Relaxed structures: ZrO2

Shear strain was applied to ZrO2 between [010] and [100]. The strain is the decrease of the right angle between them, in hundredths of a radian. Only the atoms relaxed in the strained cells.

ZrO2 (P21/c), relaxed in HSE06 (VASP):
{"group": "P2_1/c", "cell": {"a": 5.153, "b": 5.202, "c": 5.324, "beta": 99.55}, "sites": [["O", "4e", 0.0486, 0.7432, 0.5226], ["O", "4e", 0.4332, 0.1715, 0.6512], ["Zr", "4e", 0.2245, 0.0419, 0.2908]]}

ZrO2 (P21/c), +1.5% shear strain between [010] and [100], relaxed in HSE06 (VASP):
{"group": "P-1", "cell": {"a": 5.153, "b": 5.202, "c": 5.324, "alpha": 89.86, "beta": 80.45, "gamma": 89.14}, "sites": [["O", "2i", 0.0472, 0.7567, 0.9769], ["O", "2i", 0.0499, 0.7432, 0.4778], ["O", "2i", 0.4331, 0.1717, 0.3497], ["O", "2i", 0.4336, 0.3283, 0.8484], ["Zr", "2i", 0.2237, 0.0424, 0.7098], ["Zr", "2i", 0.2253, 0.4585, 0.2085]]}

ZrO2 (P21/c), +1.5% shear strain between [010] and [100], relaxed in PBEsol (VASP):
{"group": "P-1", "cell": {"a": 5.131, "b": 5.215, "c": 5.297, "alpha": 89.86, "beta": 80.42, "gamma": 89.14}, "sites": [["O", "2i", 0.0501, 0.7576, 0.9793], ["O", "2i", 0.0528, 0.7421, 0.4805], ["O", "2i", 0.4294, 0.1628, 0.3415], ["O", "2i", 0.4299, 0.3369, 0.8403], ["Zr", "2i", 0.2218, 0.0434, 0.71], ["Zr", "2i", 0.2237, 0.4575, 0.2087]]}

ZrO2 (P21/c), +1.5% shear strain between [010] and [100], relaxed in r2SCAN (VASP):
{"group": "P-1", "cell": {"a": 5.156, "b": 5.229, "c": 5.332, "alpha": 89.86, "beta": 80.61, "gamma": 89.14}, "sites": [["O", "2i", 0.0488, 0.7571, 0.9773], ["O", "2i", 0.0516, 0.7428, 0.4784], ["O", "2i", 0.4315, 0.1684, 0.3464], ["O", "2i", 0.4319, 0.3316, 0.8451], ["Zr", "2i", 0.223, 0.0424, 0.7105], ["Zr", "2i", 0.2248, 0.4586, 0.2092]]}

ZrO2 (P21/c), +3% shear strain between [010] and [100], relaxed in HSE06 (VASP):
{"group": "P-1", "cell": {"a": 5.154, "b": 5.202, "c": 5.324, "alpha": 89.71, "beta": 80.45, "gamma": 88.28}, "sites": [["O", "2i", 0.0457, 0.7566, 0.9762], ["O", "2i", 0.0512, 0.7432, 0.478], ["O", "2i", 0.4331, 0.1722, 0.3508], ["O", "2i", 0.4341, 0.3278, 0.8482], ["Zr", "2i", 0.2229, 0.0427, 0.7104], ["Zr", "2i", 0.2262, 0.4591, 0.2077]]}

ZrO2 (P21/c), +3% shear strain between [010] and [100], relaxed in PBEsol (VASP):
{"group": "P-1", "cell": {"a": 5.132, "b": 5.216, "c": 5.297, "alpha": 89.71, "beta": 80.42, "gamma": 88.28}, "sites": [["O", "2i", 0.0486, 0.7575, 0.9784], ["O", "2i", 0.0541, 0.742, 0.481], ["O", "2i", 0.4293, 0.1631, 0.3426], ["O", "2i", 0.4303, 0.3364, 0.8401], ["Zr", "2i", 0.2209, 0.0437, 0.7105], ["Zr", "2i", 0.2247, 0.4581, 0.208]]}

ZrO2 (P21/c), +3% shear strain between [010] and [100], relaxed in r2SCAN (VASP):
{"group": "P-1", "cell": {"a": 5.156, "b": 5.23, "c": 5.332, "alpha": 89.72, "beta": 80.61, "gamma": 88.28}, "sites": [["O", "2i", 0.0475, 0.7572, 0.9769], ["O", "2i", 0.0532, 0.7425, 0.4789], ["O", "2i", 0.4304, 0.1667, 0.3459], ["O", "2i", 0.4314, 0.3331, 0.8434], ["Zr", "2i", 0.222, 0.0427, 0.7109], ["Zr", "2i", 0.2257, 0.4591, 0.2083]]}

ZrO2 (P21/c), +4.5% shear strain between [010] and [100], relaxed in HSE06 (VASP):
{"group": "P-1", "cell": {"a": 5.154, "b": 5.203, "c": 5.324, "alpha": 89.57, "beta": 80.45, "gamma": 87.42}, "sites": [["O", "2i", 0.0441, 0.7565, 0.9753], ["O", "2i", 0.0524, 0.7432, 0.478], ["O", "2i", 0.4333, 0.1733, 0.3525], ["O", "2i", 0.4349, 0.3269, 0.8485], ["Zr", "2i", 0.2221, 0.043, 0.711], ["Zr", "2i", 0.2271, 0.4597, 0.2069]]}

ZrO2 (P21/c), +4.5% shear strain between [010] and [100], relaxed in PBEsol (VASP):
{"group": "P-1", "cell": {"a": 5.132, "b": 5.217, "c": 5.297, "alpha": 89.57, "beta": 80.41, "gamma": 87.42}, "sites": [["O", "2i", 0.047, 0.7574, 0.9776], ["O", "2i", 0.0554, 0.7419, 0.4814], ["O", "2i", 0.429, 0.1631, 0.3436], ["O", "2i", 0.4307, 0.3361, 0.8398], ["Zr", "2i", 0.22, 0.0439, 0.711], ["Zr", "2i", 0.2257, 0.4587, 0.2072]]}

ZrO2 (P21/c), +4.5% shear strain between [010] and [100], relaxed in r2SCAN (VASP):
{"group": "P-1", "cell": {"a": 5.157, "b": 5.231, "c": 5.332, "alpha": 89.58, "beta": 80.61, "gamma": 87.42}, "sites": [["O", "2i", 0.0457, 0.757, 0.9759], ["O", "2i", 0.0543, 0.7426, 0.479], ["O", "2i", 0.4308, 0.1681, 0.3478], ["O", "2i", 0.4324, 0.3317, 0.844], ["Zr", "2i", 0.2212, 0.0429, 0.7115], ["Zr", "2i", 0.2267, 0.4597, 0.2075]]}
